Relaxed structures: SnGeO2

One point defect at a time was put into SnGeO2: O vacancy (next to 4 Ge); O vacancy (next to 4 Sn); O interstitial. The perfect cell has 32 atoms. Its lattice was held, and the atoms relaxed.

SnGeO2 (P4/nmm), relaxed in rev-vdW-DF2 (VASP):
{"group": "P4/nmm", "origin": 2, "cell": {"a": 3.73, "c": 9.223}, "sites": [["Ge", "2c", 0.25, 0.25, 0.6072], ["O", "2a", 0.25, 0.75, 0], ["O", "2b", 0.25, 0.75, 0.5], ["Sn", "2c", 0.25, 0.25, 0.1303]]}

A neutral O vacancy (next to 4 Ge) in SnGeO2 (P4/nmm), 32-atom cell, relaxed in rev-vdW-DF2 (VASP):
{"group": "P-4m2", "cell": {"a": 7.459, "c": 9.223}, "sites": [["Ge", "4j", 0, 0.2522, 0.6031], ["Ge", "4k", 0.2533, 0.5, 0.3906], ["O", "1a", 0, 0, 0], ["O", "1b", 0.5, 0.5, 0], ["O", "1c", 0.5, 0.5, 0.5], ["O", "2g", 0, 0.5, 0.0018], ["O", "2g", 0, 0.5, 0.5004], ["O", "4h", 0.25, 0.25, 0], ["O", "4i", 0.2556, 0.2556, 0.5], ["Sn", "4j", 0, 0.2496, 0.1311], ["Sn", "4k", 0.2485, 0.5, 0.8699]]}

A neutral O vacancy (next to 4 Ge) in SnGeO2 (P4/nmm), 32-atom cell, relaxed in LDA (CP2K):
{"group": "P-4m2", "cell": {"a": 7.319, "c": 8.904}, "sites": [["Ge", "4j", 0, 0.2535, 0.6059], ["Ge", "4k", 0.2535, 0.5, 0.3879], ["O", "1a", 0, 0, 0], ["O", "1b", 0.5, 0.5, 0], ["O", "1c", 0.5, 0.5, 0.5], ["O", "2g", 0, 0.5, 0.0019], ["O", "2g", 0, 0.5, 0.5004], ["O", "4h", 0.25, 0.25, 0], ["O", "4i", 0.2556, 0.2556, 0.5], ["Sn", "4j", 0, 0.2498, 0.1343], ["Sn", "4k", 0.2481, 0.5, 0.8673]]}

A neutral O vacancy (next to 4 Sn) in SnGeO2 (P4/nmm), 32-atom cell, relaxed in rev-vdW-DF2 (VASP):
{"group": "P-4m2", "cell": {"a": 7.459, "c": 9.223}, "sites": [["Ge", "4j", 0, 0.2522, 0.3937], ["Ge", "4k", 0.2507, 0.5, 0.6089], ["O", "1b", 0.5, 0.5, 0], ["O", "1c", 0.5, 0.5, 0.5], ["O", "1d", 0, 0, 0.5], ["O", "2g", 0, 0.5, 0.5012], ["O", "2g", 0, 0.5, 0.9904], ["O", "4h", 0.246, 0.246, 0], ["O", "4i", 0.2518, 0.2518, 0.5], ["Sn", "4j", 0, 0.238, 0.8677], ["Sn", "4k", 0.2444, 0.5, 0.1274]]}

A neutral O vacancy (next to 4 Sn) in SnGeO2 (P4/nmm), 32-atom cell, relaxed in LDA (CP2K):
{"group": "P-4m2", "cell": {"a": 7.319, "c": 8.904}, "sites": [["Ge", "4j", 0, 0.2524, 0.3909], ["Ge", "4k", 0.2506, 0.5, 0.6113], ["O", "1b", 0.5, 0.5, 0], ["O", "1c", 0.5, 0.5, 0.5], ["O", "1d", 0, 0, 0.5], ["O", "2g", 0, 0.5, 0.5013], ["O", "2g", 0, 0.5, 0.989], ["O", "4h", 0.2443, 0.2443, 0], ["O", "4i", 0.2523, 0.2523, 0.5], ["Sn", "4j", 0, 0.2396, 0.8631], ["Sn", "4k", 0.244, 0.5, 0.1303]]}

A neutral O interstitial in SnGeO2 (P4/nmm), 32-atom cell, relaxed in rev-vdW-DF2 (VASP):
{"group": "P4mm", "cell": {"a": 7.459, "c": 9.223}, "sites": [["Ge", "1a", 0, 0, 0.6184], ["Ge", "1b", 0.5, 0.5, 0.5763], ["Ge", "2c", 0, 0.5, 0.6156], ["Ge", "4d", 0.2441, 0.2441, 0.3933], ["O", "1b", 0.5, 0.5, 0.7636], ["O", "4e", 0, 0.2508, 0.008], ["O", "4e", 0, 0.2546, 0.5038], ["O", "4f", 0.2483, 0.5, 0.0034], ["O", "4f", 0.258, 0.5, 0.504], ["Sn", "1a", 0, 0, 0.1324], ["Sn", "1b", 0.5, 0.5, 0.1291], ["Sn", "2c", 0, 0.5, 0.1334], ["Sn", "4d", 0.2523, 0.2523, 0.872]]}

A neutral O interstitial in SnGeO2 (P4/nmm), 32-atom cell, relaxed in LDA (CP2K):
{"group": "P4mm", "cell": {"a": 7.319, "c": 8.904}, "sites": [["Ge", "1a", 0, 0, 0.6227], ["Ge", "1b", 0.5, 0.5, 0.5745], ["Ge", "2c", 0, 0.5, 0.6172], ["Ge", "4d", 0.243, 0.243, 0.3905], ["O", "1b", 0.5, 0.5, 0.7643], ["O", "4e", 0, 0.2505, 0.0088], ["O", "4e", 0, 0.2545, 0.5038], ["O", "4f", 0.2481, 0.5, 0.0039], ["O", "4f", 0.2574, 0.5, 0.5024], ["Sn", "1a", 0, 0, 0.1357], ["Sn", "1b", 0.5, 0.5, 0.1321], ["Sn", "2c", 0, 0.5, 0.1367], ["Sn", "4d", 0.252, 0.252, 0.8701]]}
